Relaxed structures: TiVMo2N2

In TiVMo2N2, every Ti atom was replaced by Ru or Hf. Each began in the structure of TiVMo2N2, and the atoms and the lattice relaxed within its symmetry.

TiVMo2N2 (Amm2), unstable to distortion according to a learned potential, relaxed in PBEsol:
{"group": "Amm2", "cell": {"a": 2.917, "b": 7.109, "c": 6.702}, "sites": [["Mo", "4e", 0.5, 0.2149, 0.0011], ["N", "2a", 0, 0, 0.0075], ["N", "2b", 0.5, 0, 0.49], ["Ti", "2a", 0, 0, 0.7078], ["V", "2a", 0, 0, 0.2925]]}

TiVMo2N2 (Amm2), unstable to distortion according to a learned potential, relaxed in HSE06:
{"group": "Amm2", "cell": {"a": 2.907, "b": 7.174, "c": 6.649}, "sites": [["Mo", "4e", 0.5, 0.2172, 0.0022], ["N", "2a", 0, 0, 0.0074], ["N", "2b", 0.5, 0, 0.4884], ["Ti", "2a", 0, 0, 0.7089], ["V", "2a", 0, 0, 0.2908]]}

TiVMo2N2 (Amm2), unstable to distortion according to a learned potential, relaxed in HISS:
{"group": "Amm2", "cell": {"a": 2.89, "b": 7.19, "c": 6.604}, "sites": [["Mo", "4e", 0.5, 0.2183, 0.0027], ["N", "2a", 0, 0, 0.0069], ["N", "2b", 0.5, 0, 0.4891], ["Ti", "2a", 0, 0, 0.7096], ["V", "2a", 0, 0, 0.2891]]}

RuVMo2N2 (Amm2), unstable to distortion according to a learned potential, relaxed in PBEsol:
{"group": "Amm2", "cell": {"a": 2.843, "b": 7.224, "c": 6.71}, "sites": [["Mo", "4e", 0.5, 0.2191, 0.9981], ["N", "2a", 0, 0, 0.005], ["N", "2b", 0.5, 0, 0.4904], ["Ru", "2a", 0, 0, 0.7138], ["V", "2a", 0, 0, 0.2946]]}

RuVMo2N2 (Amm2), unstable to distortion according to a learned potential, relaxed in HSE06:
{"group": "Amm2", "cell": {"a": 2.837, "b": 7.163, "c": 6.75}, "sites": [["Mo", "4e", 0.5, 0.2187, 0.0015], ["N", "2a", 0, 0, 0.0008], ["N", "2b", 0.5, 0, 0.4899], ["Ru", "2a", 0, 0, 0.7137], ["V", "2a", 0, 0, 0.2927]]}

RuVMo2N2 (Amm2), unstable to distortion according to a learned potential, relaxed in HISS:
{"group": "Amm2", "cell": {"a": 2.838, "b": 7.07, "c": 6.769}, "sites": [["Mo", "4e", 0.5, 0.2183, 0.0032], ["N", "2a", 0, 0, 0.9977], ["N", "2b", 0.5, 0, 0.4929], ["Ru", "2a", 0, 0, 0.7143], ["V", "2a", 0, 0, 0.2886]]}

HfVMo2N2 (Amm2), unstable to distortion according to a learned potential, relaxed in HSE06:
{"group": "Amm2", "cell": {"a": 3.002, "b": 7.116, "c": 6.958}, "sites": [["Hf", "2a", 0, 0, 0.7122], ["Mo", "4e", 0.5, 0.2153, 0.9998], ["N", "2a", 0, 0, 0.0237], ["N", "2b", 0.5, 0, 0.4731], ["V", "2a", 0, 0, 0.2914]]}

HfVMo2N2 (Amm2), unstable to distortion according to a learned potential, relaxed in HISS:
{"group": "Amm2", "cell": {"a": 2.999, "b": 7.107, "c": 6.911}, "sites": [["Hf", "2a", 0, 0, 0.7128], ["Mo", "4e", 0.5, 0.2164, 0.9994], ["N", "2a", 0, 0, 0.0247], ["N", "2b", 0.5, 0, 0.4727], ["V", "2a", 0, 0, 0.2911]]}

HfVMo2N2 (Amm2), held on the lattice of TiVMo2N2, relaxed in r2SCAN:
{"group": "Amm2", "cell": {"a": 2.926, "b": 7.201, "c": 6.717}, "sites": [["Hf", "2a", 0, 0, 0.7112], ["Mo", "4e", 0.5, 0.2167, 0.0017], ["N", "2a", 0, 0, 0.0195], ["N", "2b", 0.5, 0, 0.4745], ["V", "2a", 0, 0, 0.2913]]}

HfVMo2N2 (Amm2), held on the lattice of TiVMo2N2, relaxed in PBEsol:
{"group": "Amm2", "cell": {"a": 2.917, "b": 7.11, "c": 6.702}, "sites": [["Hf", "2a", 0, 0, 0.7104], ["Mo", "4e", 0.5, 0.215, 0.0017], ["N", "2a", 0, 0, 0.0192], ["N", "2b", 0.5, 0, 0.4753], ["V", "2a", 0, 0, 0.2918]]}

HfVMo2N2 (Amm2), held on the lattice of TiVMo2N2, relaxed in HSE06:
{"group": "Amm2", "cell": {"a": 2.906, "b": 7.175, "c": 6.649}, "sites": [["Hf", "2a", 0, 0, 0.7109], ["Mo", "4e", 0.5, 0.2171, 0.0023], ["N", "2a", 0, 0, 0.0201], ["N", "2b", 0.5, 0, 0.4731], ["V", "2a", 0, 0, 0.2914]]}

HfVMo2N2 (Amm2), held on the lattice of TiVMo2N2, relaxed in HISS:
{"group": "Amm2", "cell": {"a": 2.89, "b": 7.189, "c": 6.604}, "sites": [["Hf", "2a", 0, 0, 0.7111], ["Mo", "4e", 0.5, 0.2181, 0.0027], ["N", "2a", 0, 0, 0.02], ["N", "2b", 0.5, 0, 0.4728], ["V", "2a", 0, 0, 0.2906]]}
